Relaxed structures: Ti

In pure Ti, one Ti atom in 36 was replaced by Co, Pd or Au. All runs used one cell of 36 atoms, in which the atoms and the lattice relaxed.

Co substituting for Ti in Ti (P63/mmc), 1 in 36, relaxed in r2SCAN (our DFT code):
{"group": "P-6m2", "cell": {"a": 8.772, "c": 9.209}, "sites": [["Co", "1a", 0, 0, 0], ["Ti", "1b", 0, 0, 0.5], ["Ti", "1c", "1/3", "2/3", 0], ["Ti", "1d", "1/3", "2/3", 0.5], ["Ti", "1e", "2/3", "1/3", 0], ["Ti", "1f", "2/3", "1/3", 0.5], ["Ti", "6l", 0.3341, 0.0078, 0], ["Ti", "6m", 0.0028, 0.3338, 0.5], ["Ti", "6n", 0.107, 0.2139, 0.2426], ["Ti", "6n", 0.112, 0.556, 0.2472], ["Ti", "6n", 0.4468, 0.2234, 0.2524]]}

Co substituting for Ti in Ti (P63/mmc), 1 in 36, relaxed in PBEsol (our DFT code):
{"group": "P-6m2", "cell": {"a": 8.669, "c": 9.117}, "sites": [["Co", "1a", 0, 0, 0], ["Ti", "1b", 0, 0, 0.5], ["Ti", "1c", "1/3", "2/3", 0], ["Ti", "1d", "1/3", "2/3", 0.5], ["Ti", "1e", "2/3", "1/3", 0], ["Ti", "1f", "2/3", "1/3", 0.5], ["Ti", "6l", 0.333, 0.0071, 0], ["Ti", "6m", 0.0028, 0.3337, 0.5], ["Ti", "6n", 0.1073, 0.2147, 0.2436], ["Ti", "6n", 0.1119, 0.5559, 0.2472], ["Ti", "6n", 0.4462, 0.2231, 0.252]]}

Co substituting for Ti in Ti (P63/mmc), 1 in 36, relaxed in BEEF-vdW (VASP):
{"group": "P-6m2", "cell": {"a": 8.758, "c": 9.228}, "sites": [["Co", "1a", 0, 0, 0], ["Ti", "1b", 0, 0, 0.5], ["Ti", "1c", "1/3", "2/3", 0], ["Ti", "1d", "1/3", "2/3", 0.5], ["Ti", "1e", "2/3", "1/3", 0], ["Ti", "1f", "2/3", "1/3", 0.5], ["Ti", "6l", 0.3334, 0.0067, 0], ["Ti", "6m", 0.0025, 0.3337, 0.5], ["Ti", "6n", 0.1078, 0.2156, 0.2445], ["Ti", "6n", 0.1117, 0.5558, 0.2474], ["Ti", "6n", 0.4461, 0.223, 0.2519]]}

Co substituting for Ti in Ti (P63/mmc), 1 in 36, relaxed in r2SCAN+rVV10 (our DFT code):
{"group": "P-6m2", "cell": {"a": 8.749, "c": 9.184}, "sites": [["Co", "1a", 0, 0, 0], ["Ti", "1b", 0, 0, 0.5], ["Ti", "1c", "1/3", "2/3", 0], ["Ti", "1d", "1/3", "2/3", 0.5], ["Ti", "1e", "2/3", "1/3", 0], ["Ti", "1f", "2/3", "1/3", 0.5], ["Ti", "6l", 0.3339, 0.0077, 0], ["Ti", "6m", 0.0029, 0.334, 0.5], ["Ti", "6n", 0.107, 0.214, 0.2426], ["Ti", "6n", 0.1121, 0.5561, 0.2472], ["Ti", "6n", 0.4468, 0.2234, 0.2524]]}

Co substituting for Ti in Ti (P63/mmc), 1 in 36, relaxed in HSE06 (our DFT code):
{"group": "P-6m2", "cell": {"a": 8.746, "c": 9.206}, "sites": [["Co", "1a", 0, 0, 0], ["Ti", "1b", 0, 0, 0.5], ["Ti", "1c", "1/3", "2/3", 0], ["Ti", "1d", "1/3", "2/3", 0.5], ["Ti", "1e", "2/3", "1/3", 0], ["Ti", "1f", "2/3", "1/3", 0.5], ["Ti", "6l", 0.3361, 0.0082, 0], ["Ti", "6m", 0.0027, 0.3339, 0.5], ["Ti", "6n", 0.107, 0.2139, 0.2433], ["Ti", "6n", 0.1123, 0.5562, 0.2475], ["Ti", "6n", 0.4468, 0.2234, 0.2522]]}

Pd substituting for Ti in Ti (P63/mmc), 1 in 36, relaxed in r2SCAN (our DFT code):
{"group": "P-6m2", "cell": {"a": 8.774, "c": 9.286}, "sites": [["Pd", "1a", 0, 0, 0], ["Ti", "1b", 0, 0, 0.5], ["Ti", "1c", "1/3", "2/3", 0], ["Ti", "1d", "1/3", "2/3", 0.5], ["Ti", "1e", "2/3", "1/3", 0], ["Ti", "1f", "2/3", "1/3", 0.5], ["Ti", "6l", 0.336, 0.0063, 0], ["Ti", "6m", 0.0017, 0.334, 0.5], ["Ti", "6n", 0.1099, 0.2198, 0.2498], ["Ti", "6n", 0.1116, 0.5558, 0.2484], ["Ti", "6n", 0.4459, 0.2229, 0.2528]]}

Pd substituting for Ti in Ti (P63/mmc), 1 in 36, relaxed in PBEsol (our DFT code):
{"group": "P-6m2", "cell": {"a": 8.678, "c": 9.177}, "sites": [["Pd", "1a", 0, 0, 0], ["Ti", "1b", 0, 0, 0.5], ["Ti", "1c", "1/3", "2/3", 0], ["Ti", "1d", "1/3", "2/3", 0.5], ["Ti", "1e", "2/3", "1/3", 0], ["Ti", "1f", "2/3", "1/3", 0.5], ["Ti", "6l", 0.3355, 0.0061, 0], ["Ti", "6m", 0.0018, 0.3338, 0.5], ["Ti", "6n", 0.1101, 0.2202, 0.2498], ["Ti", "6n", 0.1113, 0.5556, 0.2483], ["Ti", "6n", 0.4453, 0.2227, 0.2524]]}

Pd substituting for Ti in Ti (P63/mmc), 1 in 36, relaxed in BEEF-vdW (VASP):
{"group": "P-6m2", "cell": {"a": 8.767, "c": 9.292}, "sites": [["Pd", "1a", 0, 0, 0], ["Ti", "1b", 0, 0, 0.5], ["Ti", "1c", "1/3", "2/3", 0], ["Ti", "1d", "1/3", "2/3", 0.5], ["Ti", "1e", "2/3", "1/3", 0], ["Ti", "1f", "2/3", "1/3", 0.5], ["Ti", "6l", 0.3363, 0.0058, 0], ["Ti", "6m", 0.0016, 0.3338, 0.5], ["Ti", "6n", 0.1105, 0.221, 0.2507], ["Ti", "6n", 0.1112, 0.5556, 0.2488], ["Ti", "6n", 0.4454, 0.2227, 0.2523]]}

Pd substituting for Ti in Ti (P63/mmc), 1 in 36, relaxed in r2SCAN+rVV10 (our DFT code):
{"group": "P-6m2", "cell": {"a": 8.751, "c": 9.256}, "sites": [["Pd", "1a", 0, 0, 0], ["Ti", "1b", 0, 0, 0.5], ["Ti", "1c", "1/3", "2/3", 0], ["Ti", "1d", "1/3", "2/3", 0.5], ["Ti", "1e", "2/3", "1/3", 0], ["Ti", "1f", "2/3", "1/3", 0.5], ["Ti", "6l", 0.3359, 0.0064, 0], ["Ti", "6m", 0.0017, 0.334, 0.5], ["Ti", "6n", 0.1098, 0.2197, 0.2496], ["Ti", "6n", 0.1115, 0.5558, 0.2484], ["Ti", "6n", 0.4459, 0.223, 0.2527]]}

Pd substituting for Ti in Ti (P63/mmc), 1 in 36, relaxed in HSE06 (our DFT code):
{"group": "P-6m2", "cell": {"a": 8.745, "c": 9.289}, "sites": [["Pd", "1a", 0, 0, 0], ["Ti", "1b", 0, 0, 0.5], ["Ti", "1c", "1/3", "2/3", 0], ["Ti", "1d", "1/3", "2/3", 0.5], ["Ti", "1e", "2/3", "1/3", 0], ["Ti", "1f", "2/3", "1/3", 0.5], ["Ti", "6l", 0.3372, 0.0069, 0], ["Ti", "6m", 0.0014, 0.3342, 0.5], ["Ti", "6n", 0.11, 0.22, 0.2504], ["Ti", "6n", 0.1116, 0.5558, 0.2486], ["Ti", "6n", 0.4461, 0.2231, 0.253]]}

Au substituting for Ti in Ti (P63/mmc), 1 in 36, relaxed in r2SCAN (our DFT code):
{"group": "P-6m2", "cell": {"a": 8.78, "c": 9.307}, "sites": [["Au", "1a", 0, 0, 0], ["Ti", "1b", 0, 0, 0.5], ["Ti", "1c", "1/3", "2/3", 0], ["Ti", "1d", "1/3", "2/3", 0.5], ["Ti", "1e", "2/3", "1/3", 0], ["Ti", "1f", "2/3", "1/3", 0.5], ["Ti", "6l", 0.3358, 0.006, 0], ["Ti", "6m", 0.0012, 0.3341, 0.5], ["Ti", "6n", 0.1106, 0.2212, 0.2512], ["Ti", "6n", 0.1111, 0.5555, 0.2489], ["Ti", "6n", 0.4466, 0.2233, 0.2533]]}

Au substituting for Ti in Ti (P63/mmc), 1 in 36, relaxed in PBEsol (our DFT code):
{"group": "P-6m2", "cell": {"a": 8.681, "c": 9.207}, "sites": [["Au", "1a", 0, 0, 0], ["Ti", "1b", 0, 0, 0.5], ["Ti", "1c", "1/3", "2/3", 0], ["Ti", "1d", "1/3", "2/3", 0.5], ["Ti", "1e", "2/3", "1/3", 0], ["Ti", "1f", "2/3", "1/3", 0.5], ["Ti", "6l", 0.3356, 0.0056, 0], ["Ti", "6m", 0.0012, 0.3339, 0.5], ["Ti", "6n", 0.1108, 0.2216, 0.2515], ["Ti", "6n", 0.111, 0.5555, 0.2491], ["Ti", "6n", 0.4462, 0.2231, 0.253]]}

Au substituting for Ti in Ti (P63/mmc), 1 in 36, relaxed in BEEF-vdW (VASP):
{"group": "P-6m2", "cell": {"a": 8.772, "c": 9.32}, "sites": [["Au", "1a", 0, 0, 0], ["Ti", "1b", 0, 0, 0.5], ["Ti", "1c", "1/3", "2/3", 0], ["Ti", "1d", "1/3", "2/3", 0.5], ["Ti", "1e", "2/3", "1/3", 0], ["Ti", "1f", "2/3", "1/3", 0.5], ["Ti", "6l", 0.3365, 0.0051, 0], ["Ti", "6m", 0.001, 0.3339, 0.5], ["Ti", "6n", 0.111, 0.5555, 0.2494], ["Ti", "6n", 0.1113, 0.2225, 0.2523], ["Ti", "6n", 0.446, 0.223, 0.2529]]}

Au substituting for Ti in Ti (P63/mmc), 1 in 36, relaxed in r2SCAN+rVV10 (our DFT code):
{"group": "P-6m2", "cell": {"a": 8.757, "c": 9.28}, "sites": [["Au", "1a", 0, 0, 0], ["Ti", "1b", 0, 0, 0.5], ["Ti", "1c", "1/3", "2/3", 0], ["Ti", "1d", "1/3", "2/3", 0.5], ["Ti", "1e", "2/3", "1/3", 0], ["Ti", "1f", "2/3", "1/3", 0.5], ["Ti", "6l", 0.3357, 0.0059, 0], ["Ti", "6m", 0.0012, 0.3342, 0.5], ["Ti", "6n", 0.1106, 0.2211, 0.2512], ["Ti", "6n", 0.1111, 0.5556, 0.2489], ["Ti", "6n", 0.4466, 0.2233, 0.2532]]}

Au substituting for Ti in Ti (P63/mmc), 1 in 36, relaxed in HSE06 (our DFT code):
{"group": "P-6m2", "cell": {"a": 8.757, "c": 9.298}, "sites": [["Au", "1a", 0, 0, 0], ["Ti", "1b", 0, 0, 0.5], ["Ti", "1c", "1/3", "2/3", 0], ["Ti", "1d", "1/3", "2/3", 0.5], ["Ti", "1e", "2/3", "1/3", 0], ["Ti", "1f", "2/3", "1/3", 0.5], ["Ti", "6l", 0.336, 0.0062, 0], ["Ti", "6m", 0.0008, 0.3343, 0.5], ["Ti", "6n", 0.1108, 0.2215, 0.2516], ["Ti", "6n", 0.1108, 0.5554, 0.2489], ["Ti", "6n", 0.4464, 0.2232, 0.2534]]}
